Crystal record: Co3PtNi2 (C2/m)

The starting structure is that of Co (Fm-3m), with 1/3 of the Co replaced by Ni and 1/6 of the Co replaced by Pt in one ordered arrangement.

Method
We optimised the atoms and lattice with plane-wave r2SCAN in our DFT code, keeping the symmetry. We then ran the hybrid HSE06 (our DFT code) on the result. For comparison we relaxed it with PBEsol (our DFT code).

Computing times, on virtual CPUs of a shared AMD EPYC server
Method | k-points | One run
r2SCAN (our DFT code) | 17×17×6 | 1.9 min on 8 CPUs
r2SCAN (VASP) | 17×17×6 | not given
PBEsol (our DFT code) | 17×17×6 | 1.8 min on 2 CPUs
r2SCAN+rVV10 (our DFT code) | 17×17×6 | 1.7 min on 6 CPUs
HSE06 (our DFT code) | 16×16×6 | 3.8 min on 16 CPUs
HSE12s (our DFT code) | 16×16×6 | 3.1 min on 16 CPUs
PBEsol+DMFT (w2dynamics) | 14×14×14 | not given
One run is the wall time to compute the 6-atom cell from scratch, at fixed geometry with those k-points, plus any analysis of its bands, orbitals and charges, which differs between methods. DMFT's k-points and times are for primitive cells, which can have fewer atoms, and one run covers its bands and all the iterations of its loop.

r2SCAN tends to overstate a metal's moments. HSE06 tends to make a metal's bands too wide and its moments too large, so a GGA is often nearer to measurement. The density of states is a broadened average over interpolated bands, and can be 20% or more from the value at the Fermi level itself. Bulk Co3PtNi2 was computed with parallel spins. At its relaxed geometry under PBEsol, the lower of two antiparallel starts ends about 35 meV per magnetic atom higher, and no other order was tried. A review of the runs doubts the spin moment per atom from HSE12s (our DFT code), as the run may have ended in a false, metastable or unconverged electronic or spin state.

Structure
Monoclinic, C2/m (No. 12), with a = 8.480 Å, b = 2.609 Å, c = 6.911 Å, β = 114.4°
Co 4i (0.335, 0, 0.183), 2c (0, 0, 1/2)
Ni 4i (0.332, 0, 0.656)
Pt 2a (0, 0, 0)

Properties
Formation energy (eV/atom): r2SCAN gives −0.024, PBEsol gives 0.002
Spin moment per atom (μB): r2SCAN gives 1.24, HSE06 gives 1.35, PBEsol gives 1.12
Volume per atom (Å³): r2SCAN gives 11.60, PBEsol gives 11.33
Bulk modulus (GPa): PBEsol gives 242
Density of states at E_F (states/eV per atom): r2SCAN gives 0.96, HSE06 gives 0.30, PBEsol gives 1.09
Shear modulus (GPa): PBEsol gives 116

It has no band gap in r2SCAN, and the states at the Fermi level are mainly Co d and Ni d. It has none in HSE06 or HSE12s either. The force field EAM disagrees on the shear modulus, giving 61 GPa. The machine-learned potential PET-OMat-S disagrees on the bulk modulus, giving 180 GPa. Dynamical mean-field theory (PBEsol+DMFT in w2dynamics; U = 7.3 eV and J = 0.88 eV on Co d; U = 8.5 eV and J = 0.93 eV on Ni d) describes the paramagnet at 600 K. Such results depend on U and J. The paramagnet is a metal whose quasiparticles are damped, so its mass enhancement is rough. It has a mass enhancement of 2.9 and unscreened d moments of up to 1.3 μB.

Stability
At 0 K, PBEsol finds no imaginary vibration at the zone centre.